Relaxed structures: Au3Cu

In Au3Cu, every Cu atom was replaced by Li, Ni or Zn. Each began in the structure of Au3Cu, and the atoms and the lattice relaxed within its symmetry.

Au3Cu (Pm-3m), relaxed in SOGGA (VASP):
{"group": "Pm-3m", "cell": {"a": 3.953}, "sites": [["Au", "3c", 0, 0.5, 0.5], ["Cu", "1a", 0, 0, 0]]}

Au3Cu (Pm-3m), relaxed in optB86b-vdW (VASP):
{"group": "Pm-3m", "cell": {"a": 4.013}, "sites": [["Au", "3c", 0, 0.5, 0.5], ["Cu", "1a", 0, 0, 0]]}

Au3Cu (Pm-3m), relaxed in SCAN (VASP):
{"group": "Pm-3m", "cell": {"a": 3.974}, "sites": [["Au", "3c", 0, 0.5, 0.5], ["Cu", "1a", 0, 0, 0]]}

Au3Li (Pm-3m), relaxed in SCAN (VASP):
{"group": "Pm-3m", "cell": {"a": 3.976}, "sites": [["Au", "3c", 0, 0.5, 0.5], ["Li", "1a", 0, 0, 0]]}

Au3Li (Pm-3m), relaxed in HSE06 (our DFT code):
{"group": "Pm-3m", "cell": {"a": 4.031}, "sites": [["Au", "3c", 0, 0.5, 0.5], ["Li", "1a", 0, 0, 0]]}

Au3Ni (Pm-3m), relaxed in SOGGA (VASP):
{"group": "Pm-3m", "cell": {"a": 3.93}, "sites": [["Au", "3c", 0, 0.5, 0.5], ["Ni", "1a", 0, 0, 0]]}

Au3Ni (Pm-3m), relaxed in optB86b-vdW (VASP):
{"group": "Pm-3m", "cell": {"a": 3.986}, "sites": [["Au", "3c", 0, 0.5, 0.5], ["Ni", "1a", 0, 0, 0]]}

Au3Ni (Pm-3m), relaxed in SCAN (VASP):
{"group": "Pm-3m", "cell": {"a": 3.944}, "sites": [["Au", "3c", 0, 0.5, 0.5], ["Ni", "1a", 0, 0, 0]]}

Au3Ni (Pm-3m), relaxed in HSE06 (our DFT code):
{"group": "Pm-3m", "cell": {"a": 3.985}, "sites": [["Au", "3c", 0, 0.5, 0.5], ["Ni", "1a", 0, 0, 0]]}

Au3Zn (Pm-3m), relaxed in SCAN (VASP):
{"group": "Pm-3m", "cell": {"a": 4.02}, "sites": [["Au", "3c", 0, 0.5, 0.5], ["Zn", "1a", 0, 0, 0]]}

Au3Zn (Pm-3m), relaxed in HSE06 (our DFT code):
{"group": "Pm-3m", "cell": {"a": 4.064}, "sites": [["Au", "3c", 0, 0.5, 0.5], ["Zn", "1a", 0, 0, 0]]}

Au3Li (Pm-3m), held on the lattice of Au3Cu, relaxed in r2SCAN (our DFT code):
{"group": "Pm-3m", "cell": {"a": 4.011}, "sites": [["Au", "3c", 0, 0.5, 0.5], ["Li", "1a", 0, 0, 0]]}

Au3Li (Pm-3m), held on the lattice of Au3Cu, relaxed in PBEsol (our DFT code):
{"group": "Pm-3m", "cell": {"a": 3.974}, "sites": [["Au", "3c", 0, 0.5, 0.5], ["Li", "1a", 0, 0, 0]]}

Au3Li (Pm-3m), held on the lattice of Au3Cu, relaxed in SCAN (VASP):
{"group": "Pm-3m", "cell": {"a": 3.974}, "sites": [["Au", "3c", 0, 0.5, 0.5], ["Li", "1a", 0, 0, 0]]}

Au3Li (Pm-3m), held on the lattice of Au3Cu, relaxed in HSE06 (our DFT code):
{"group": "Pm-3m", "cell": {"a": 4.024}, "sites": [["Au", "3c", 0, 0.5, 0.5], ["Li", "1a", 0, 0, 0]]}
